InTiAl2Sb4 (I-4)

InTiAl2Sb4 was derived from InGaAl2Sb4 (I-4; itself made from InSb by substitution) by replacing Ga by Ti. The last r2SCAN run on this cell left a force of 0.12 eV/Å, so it isn't at rest in the electronic state that this run found.

How was it computed?
We optimised the atoms and lattice with plane-wave r2SCAN in our DFT code, keeping the symmetry. For comparison we relaxed it with PBEsol (our DFT code) and the machine-learned potential PET-OMat-S.

Computing times, on virtual CPUs of a shared AMD EPYC server
Method | k-points | One run
r2SCAN (our DFT code) | 8×8×8 | 3.6 min on 4 CPUs
PBEsol (our DFT code) | 8×8×8 | 3.7 min on 1 CPU
LAK (VASP) | 8×8×8 | not given
r2SCAN+SOC (VASP) | 8×8×8 | not given
HSE06 (our DFT code) | 8×8×8 | 1.7 min on 16 CPUs
HISS (our DFT code) | 8×8×8 | 2.1 min on 16 CPUs
PET-OMat-S | n/a | under 1 s on 1 CPU
One run is the wall time to compute the 8-atom cell from scratch, at fixed geometry with those k-points, plus any analysis of its bands, orbitals and charges, which differs between methods.

r2SCAN tends to overstate a metal's moments. Bulk InTiAl2Sb4 was computed with parallel spins. At its relaxed geometry under PBEsol, the lower of two antiparallel starts ends within 15 meV per magnetic atom, so the true order is left open. A review of the runs doubts the formation energy from r2SCAN (our DFT code), as the run may have ended in a false, metastable or unconverged electronic or spin state.

Where are the atoms?
The crystal is tetragonal (I-4). Its primitive cell in POSCAR format:
InTiAl2Sb4
1.0
-3.1961 3.1961 6.1758
3.1961 -3.1961 6.1758
3.1961 3.1961 -6.1758
Al Ti In Sb
2 1 1 4
Direct
0.75 0.25 0.5
0.5 0.5 0
0.25 0.75 0.5
0 0 0
0.3956 0.386 0.5229
0.1274 0.6044 0.9904
0.8631 0.8726 0.4771
0.614 0.1369 0.0096

What is known of its stability?
At 0 K, r2SCAN finds it unstable, with imaginary vibration at the zone centre (down to 131i cm⁻¹), though PBEsol finds no imaginary vibration at the zone centre.

What does the calculation predict?
Formation energy (eV/atom): r2SCAN gives −0.148, PBEsol gives 0.024, PET-OMat-S gives −0.017
Spin moment per atom (μB): r2SCAN gives 0.12, PBEsol gives 0.12
Volume per atom (Å³): r2SCAN gives 31.54, PBEsol gives 30.88, PET-OMat-S gives 32.22
Bulk modulus (GPa): PET-OMat-S gives 46

It has no band gap in r2SCAN, and the states at the Fermi level are mainly Ti d. VdW-DF2 in the program VASP disagrees on the volume per atom, giving 34.57 Å³.